Crystal record: Li2RhO2F (P-3m1)

The starting structure is a calculated one from the Open Quantum Materials Database.

How was it computed?
VASP relaxed the cell in r2SCAN, with PBE PAW potentials (Li_sv, O, F, Rh_pv), a 520 eV cutoff, Gaussian smearing of 0.02 eV. That geometry also served for the hybrid HSE06 (VASP). A copy was also relaxed with PBEsol (Quantum ESPRESSO).

Computing times, on virtual CPUs of a shared Intel Xeon server
Method | k-points | One run
r2SCAN (VASP) | 9×9×4 | not given
PBEsol (Quantum ESPRESSO) | 9×9×4 | 85 s on 1 CPU
rSCAN (GPAW) | 9×9×4 | not given
SCAN+rVV10 (VASP) | 9×9×4 | not given
r2SCAN50 (VASP) | 5×5×2 | not given
HSE06 (VASP) | 5×5×2 | not given
RPA@r2SCAN (VASP) | n/a | not given
HSE06+BSE (VASP) | 11×11×4 | not given
One run is the wall time to compute the 6-atom cell from scratch, at fixed geometry with those k-points, plus any analysis of its bands, orbitals and charges, which differs between methods. The time of a method with +BSE in its name includes its semilocal bands and screening, but not the run whose gap it borrows. The RPA's time for a cell covers about twenty starts of its program, on the primitive cell and several k-meshes, which count as one run.

Where are the atoms?
data_Li2RhO2F
_symmetry_space_group_name_H-M 'P-3m1'
_symmetry_Int_Tables_number 164
_cell_length_a 3
_cell_length_b 3
_cell_length_c 6.969
_cell_angle_alpha 90
_cell_angle_beta 90
_cell_angle_gamma 120
loop_
_atom_site_label
_atom_site_fract_x
_atom_site_fract_y
_atom_site_fract_z
Li1 0.3333 0.6667 0.3411
O1 0.6667 0.3333 0.1592
F1 0 0 0.5
Rh1 0 0 0

What is known of its stability?
At 0 K, PBEsol finds no imaginary vibration at the zone centre. The RPA's numerical error is about 5 meV per atom in a crystal with a clear gap and 15 in one without, or at times three times that, so it doesn't resolve smaller differences. In RPA@r2SCAN (VASP), at the r2SCAN geometry, this crystal's formation energy from the elements is −1.975 eV/atom.

What does the calculation predict?
Property | r2SCAN | HSE06 | PBEsol
Band gap (eV) | 2.14 | 3.71 | 1.64
Formation energy (eV/atom) | −2.045 | n/a | −1.831
Volume per atom (Å³) | 9.05 | n/a | 9.09
Bulk modulus (GPa) | n/a | n/a | 105
Harmonic-mean electron mass (m_e) | 1.383 | n/a | 1.307
Shear modulus (GPa) | n/a | n/a | 47

In r2SCAN the valence edge is mainly Rh d and O p; the conduction edge is mainly Rh d. r2SCAN50 typically makes a semiconductor's gap 2.2 eV too wide. The hybrid r2SCAN50 in the program VASP disagrees on the band gap, giving 7.57 eV. PBEsol+DMFT in the program w2dynamics has no result, as its self-consistent loop didn't settle. Excitons were added by the Bethe-Salpeter equation (HSE06+BSE, in VASP), on r2SCAN bands moved rigidly to the gap of HSE06. In tests, such excitons' binding energies lay 10 to 90% above those of published calculations. The ions are held still. In a polar crystal their screening weakens the real binding, at times severalfold if it is well under 1 eV. HSE06's gap is often 1 to 3 eV too narrow in a wide-gap crystal, and about 1 eV in a thin film, which puts the excitons too low by as much, and an index up to 15% too high. In HSE06+BSE, the lowest direct exciton's binding energy is 1.84 eV and the lowest bright exciton's energy is 2.99 eV. The binding energy counts from the smallest direct gap, and that exciton is dark or weak.